Relaxed structures: Ta3NbC3Si

In Ta3NbC3Si, every Ta atom was replaced by V or Mo. Each began in the structure of Ta3NbC3Si, and the atoms and the lattice relaxed within its symmetry.

Ta3NbC3Si (Immm), relaxed in LDA (SIESTA):
{"group": "Immm", "cell": {"a": 4.589, "b": 4.622, "c": 9.142}, "sites": [["C", "2a", 0, 0, 0], ["C", "4j", 0, 0.5, 0.2524], ["Nb", "2d", 0, 0.5, 0], ["Si", "2c", 0, 0, 0.5], ["Ta", "2b", 0, 0.5, 0.5], ["Ta", "4i", 0, 0, 0.2327]]}

V3NbC3Si (Immm), unstable to distortion according to a learned potential, relaxed in PBE (GPAW):
{"group": "Immm", "cell": {"a": 4.469, "b": 4.579, "c": 8.723}, "sites": [["C", "2a", 0, 0, 0], ["C", "4j", 0, 0.5, 0.2449], ["Nb", "2b", 0, 0.5, 0.5], ["Si", "2c", 0, 0, 0.5], ["V", "2d", 0, 0.5, 0], ["V", "4i", 0, 0, 0.2291]]}

V3NbC3Si (Immm), unstable to distortion according to a learned potential, relaxed in LDA (SIESTA):
{"group": "Immm", "cell": {"a": 4.398, "b": 4.494, "c": 8.604}, "sites": [["C", "2a", 0, 0, 0], ["C", "4j", 0, 0.5, 0.2439], ["Nb", "2b", 0, 0.5, 0.5], ["Si", "2c", 0, 0, 0.5], ["V", "2d", 0, 0.5, 0], ["V", "4i", 0, 0, 0.2297]]}

Mo3NbC3Si (Immm), unstable to distortion according to a learned potential, relaxed in PBE (GPAW):
{"group": "Immm", "cell": {"a": 4.59, "b": 4.63, "c": 9.03}, "sites": [["C", "2a", 0, 0, 0], ["C", "4j", 0, 0.5, 0.2495], ["Mo", "2d", 0, 0.5, 0], ["Mo", "4i", 0, 0, 0.2316], ["Nb", "2b", 0, 0.5, 0.5], ["Si", "2c", 0, 0, 0.5]]}

Mo3NbC3Si (Immm), unstable to distortion according to a learned potential, relaxed in LDA (SIESTA):
{"group": "Immm", "cell": {"a": 4.533, "b": 4.563, "c": 8.942}, "sites": [["C", "2a", 0, 0, 0], ["C", "4j", 0, 0.5, 0.2491], ["Mo", "2d", 0, 0.5, 0], ["Mo", "4i", 0, 0, 0.2325], ["Nb", "2b", 0, 0.5, 0.5], ["Si", "2c", 0, 0, 0.5]]}

Mo3NbC3Si (Immm), held on the lattice of Ta3NbC3Si, relaxed in r2SCAN (VASP):
{"group": "Immm", "cell": {"a": 4.647, "b": 4.685, "c": 9.247}, "sites": [["C", "2a", 0, 0, 0], ["C", "4j", 0, 0.5, 0.2503], ["Mo", "2b", 0, 0.5, 0.5], ["Mo", "4i", 0, 0, 0.2313], ["Nb", "2d", 0, 0.5, 0], ["Si", "2c", 0, 0, 0.5]]}

Mo3NbC3Si (Immm), held on the lattice of Ta3NbC3Si, relaxed in PBE (GPAW):
{"group": "Immm", "cell": {"a": 4.657, "b": 4.696, "c": 9.272}, "sites": [["C", "2a", 0, 0, 0], ["C", "4j", 0, 0.5, 0.2504], ["Mo", "2b", 0, 0.5, 0.5], ["Mo", "4i", 0, 0, 0.2288], ["Nb", "2d", 0, 0.5, 0], ["Si", "2c", 0, 0, 0.5]]}

Mo3NbC3Si (Immm), held on the lattice of Ta3NbC3Si, relaxed in LDA (SIESTA):
{"group": "Immm", "cell": {"a": 4.589, "b": 4.622, "c": 9.142}, "sites": [["C", "2a", 0, 0, 0], ["C", "4j", 0, 0.5, 0.2509], ["Mo", "2b", 0, 0.5, 0.5], ["Mo", "4i", 0, 0, 0.2303], ["Nb", "2d", 0, 0.5, 0], ["Si", "2c", 0, 0, 0.5]]}
